Relaxed structures: AuCuIn8

Films of AuCuIn8 with (010) faces were cut to different thicknesses. Each has the bulk's composition, and bare surfaces. Indices refer to the conventional cell of the ordered crystal (C222). The in-plane lattice was held at the bulk's, and all atoms relaxed.

The (010) surface of AuCuIn8 (C222), 6.0 Å film, relaxed in PBEsol (GPAW):
10
Lattice="6.295 0 0 0 6.1919 0 0 0 16.1508" pbc="T T F"
In 4.269 2.081 6.548
In 2.026 4.111 6.548
In 1.035 1.099 6.563
In 5.26 5.093 6.563
Au 3.148 0 8.075
Cu 0 3.096 8.075
In 5.26 1.099 9.588
In 2.026 2.081 9.603
In 4.269 4.111 9.603
In 1.035 5.093 9.588

The (010) surface of AuCuIn8 (C222), 11.9 Å film, relaxed in PBEsol (GPAW):
20
Lattice="6.295 0 0 0 6.1919 0 0 0 22.1162" pbc="T T F"
In 1.038 1.126 6.579
In 4.312 2.078 6.576
In 1.983 4.114 6.576
In 5.257 5.066 6.579
Au 3.148 0 8.062
Cu 0 3.096 8.153
In 5.226 1.111 9.641
In 1.069 5.081 9.641
In 2.008 2.048 9.669
In 4.287 4.144 9.669
In 2.008 1.048 12.447
In 4.287 5.144 12.447
In 5.226 1.985 12.475
In 1.069 4.207 12.475
Cu 0 0 13.963
Au 3.148 3.096 14.054
In 4.312 1.018 15.54
In 1.038 1.97 15.537
In 5.257 4.222 15.537
In 1.983 5.174 15.54

The (010) surface of AuCuIn8 (C222), 17.9 Å film, relaxed in PBEsol (GPAW):
30
Lattice="6.295 0 0 0 6.1919 0 0 0 28.0815" pbc="T T F"
In 1.041 1.128 6.605
In 4.306 2.082 6.59
In 1.989 4.11 6.59
In 5.254 5.064 6.605
Au 3.148 0 8.068
Cu 0 3.096 8.158
In 5.216 1.113 9.658
In 2.009 2.049 9.678
In 4.286 4.143 9.678
In 1.079 5.079 9.658
In 1.976 1.063 12.471
In 5.211 1.948 12.501
In 1.084 4.244 12.501
In 4.319 5.129 12.471
Cu 0 0 14.041
Au 3.148 3.096 14.041
In 4.319 1.063 15.611
In 1.084 1.948 15.581
In 5.211 4.244 15.581
In 1.976 5.129 15.611
In 1.079 1.113 18.423
In 4.286 2.049 18.404
In 2.009 4.143 18.404
In 5.216 5.079 18.423
Cu 0 3.096 19.923
Au 3.148 0 20.013
In 5.254 1.128 21.477
In 1.989 2.082 21.492
In 4.306 4.11 21.492
In 1.041 5.064 21.477
